Orthorhombic Fe6Ni3Si2Ge from first principles

Fe6Ni3Si2Ge was derived from Fe2NiGe (F-43m) by replacing 66.7% of the Ge by Si in an ordered pattern.

Method
r2SCAN: meta-GGA DFT (our DFT code), gave the structure
HSE06: hybrid DFT (our DFT code), relaxed for itself
PBEsol: plane-wave DFT (our DFT code), relaxed for itself

Computing times, on virtual CPUs of a shared AMD EPYC server
Method | k-points | One run
r2SCAN (our DFT code) | 8×8×8 | 3.8 min on 2 CPUs
PBEsol (our DFT code) | 8×8×8 | 2.2 min on 2 CPUs
MS1 (VASP) | 8×8×8 | not given
r2SCAN (our DFT code, second run) | 8×8×8 | 1.8 min on 2 CPUs
HSE06 (our DFT code) | 8×8×8 | 2.4 min on 16 CPUs
One run is the wall time to compute the 12-atom cell from scratch, at fixed geometry with those k-points, plus any analysis of its bands, orbitals and charges, which differs between methods.

r2SCAN tends to overstate a metal's moments. HSE06 tends to make a metal's bands too wide and its moments too large, so a GGA is often nearer to measurement. The density of states is a broadened average over interpolated bands, and can be 20% or more from the value at the Fermi level itself. Bulk Fe6Ni3Si2Ge was computed with parallel spins. At its relaxed geometry under PBEsol, one antiparallel start ends about 25 meV per magnetic atom higher, and no other order was tried.

Structure
data_Fe6Ni3Si2Ge
_symmetry_space_group_name_H-M 'Imm2'
_symmetry_Int_Tables_number 44
_cell_length_a 4.001
_cell_length_b 12
_cell_length_c 5.665
_cell_angle_alpha 90
_cell_angle_beta 90
_cell_angle_gamma 90
loop_
_atom_site_label
_atom_site_fract_x
_atom_site_fract_y
_atom_site_fract_z
Fe1 0 0.3313 0.9973
Fe2 0 0 0.0056
Fe3 0 0.1665 0.7499
Fe4 0.5 0 0.2502
Ni1 0 0 0.4934
Ni2 0 0.331 0.5032
Si1 0 0.167 0.2499
Ge1 0 0.5 0.2502

Properties
Property | r2SCAN | HSE06 | PBEsol
Formation energy (eV/atom) | −0.242 | −0.282 | −0.278
Spin moment per atom (μB) | 1.36 | 1.50 | 1.14
Volume per atom (Å³) | 11.33 | 11.56 | 10.97
Bulk modulus (GPa) | n/a | n/a | 211
Density of states within 0.4 eV of E_F (states/eV per atom) | 0.44 | 0.16 | 0.85

It has no band gap in r2SCAN, and the states at the Fermi level are mainly Fe d and Ni d. It has none in HSE06 either.

Stability
At 0 K, r2SCAN finds no imaginary vibration at the zone centre.